Relaxed structures from a DFT study of interstitial O in InSe (R3m)

They can include metastable forms and reference structures, such as a clean host or a free molecule. Learned potentials proposed many of the starting structures, and made any amorphous part.

A periodic cell (In24OSe24, charge -1, net moment 1 μB), relaxed in DD-RSH-CAM:
49
Lattice="-8.0384 2.3205 -8.4174 -2.0096 -8.1217 -8.4174 -10.048 1.1602 8.4174" pbc="T T T"
In -10.008 -5.778 -14.014
Se -10.111 -3.463 -12.804
Se -10.069 -5.817 -9.762
Se -6.028 -5.799 -9.698
Se -12.053 -2.326 -9.658
Se -8.038 -2.32 -9.698
In -12.033 -4.669 -8.438
In -8.064 -4.656 -8.421
In -4.001 -4.653 -8.403
In -16.106 -4.647 -8.419
In -10.022 -1.165 -8.426
O -6.024 -3.488 -6.398
In -7.755 -4.48 -5.651
In -16.121 -4.692 -5.606
In -11.988 -4.655 -5.626
In -4.284 -4.487 -5.637
In -6.023 -1.487 -5.637
In -14.106 -1.185 -5.624
In -10.037 -1.168 -5.622
Se -14.033 -5.777 -4.397
Se -9.973 -5.765 -4.4
Se -16.114 -2.344 -4.388
Se -12.077 -2.32 -4.398
Se -14.068 1.134 -4.389
Se -6.039 1.077 -4.41
Se -10.041 1.156 -4.403
Se -6.03 -5.916 -4.226
Se -8.137 -2.273 -4.23
Se -3.912 -2.27 -4.218
Se -12.034 -4.652 -1.328
Se -14.069 -1.162 -1.274
Se -16.075 2.351 -1.317
Se -8.033 -4.636 -1.25
Se -10.062 -1.165 -1.231
Se -6.028 -1.152 -1.241
Se -1.986 -1.143 -1.224
Se -12.071 2.317 -1.237
In -12.015 -6.93 0
In -10.076 -3.503 -0.006
In -6.029 -3.479 -0.003
In -16.076 0.02 0.007
In -12.089 -0.012 0.01
In -8.048 0.03 -0.015
In -4.011 0.032 -0.004
In -10.121 -3.502 2.808
In -12.06 0 2.818
In -4.018 0.012 2.802
In -8.008 0.06 2.798
Se -10.009 -1.155 4.015

A periodic cell (In24OSe24, charge -2), relaxed in DD-RSH-CAM:
49
Lattice="-8.0384 2.3205 -8.4174 -2.0096 -8.1217 -8.4174 -10.048 1.1602 8.4174" pbc="T T T"
In -9.994 -5.769 -14.017
Se -10.113 -3.455 -12.795
Se -10.084 -5.821 -9.77
Se -6.026 -5.783 -9.712
Se -12.053 -2.325 -9.66
Se -8.019 -2.33 -9.71
In -16.113 -4.663 -8.416
In -12.031 -4.67 -8.428
In -8.066 -4.661 -8.412
In -4.011 -4.653 -8.378
In -20.05 -4.612 -8.412
In -10.002 -1.185 -8.43
In -6.036 -1.14 -8.378
O -6.018 -3.476 -6.434
In -7.752 -4.481 -5.667
In -16.13 -4.701 -5.611
In -11.975 -4.66 -5.628
In -4.286 -4.485 -5.635
In -6.022 -1.473 -5.636
In -14.098 -1.177 -5.635
In -10.017 -1.178 -5.632
Se -14.033 -5.775 -4.399
Se -9.96 -5.757 -4.389
Se -16.103 -2.34 -4.4
Se -12.071 -2.318 -4.406
Se -14.062 1.143 -4.399
Se -6.04 1.086 -4.381
Se -10.039 1.158 -4.422
Se -6.03 -5.913 -4.217
Se -8.129 -2.278 -4.218
Se -3.916 -2.27 -4.198
Se -12.044 -4.653 -1.325
Se -14.09 -1.17 -1.271
Se -16.08 2.346 -1.323
Se -8.045 -4.645 -1.249
Se -10.066 -1.158 -1.225
Se -6.028 -1.159 -1.245
Se -1.992 -1.15 -1.215
Se -12.067 2.302 -1.226
In -10.087 -3.503 -0.003
In -6.035 -3.486 -0.003
In -12.11 -0.03 0.022
In -8.044 0.036 -0.011
In -4.016 0.05 -0.012
In -10.124 -3.504 2.801
In -12.071 -0.007 2.822
In -4.013 0.027 2.785
In -8.005 0.075 2.789
Se -10.005 -1.152 4.008
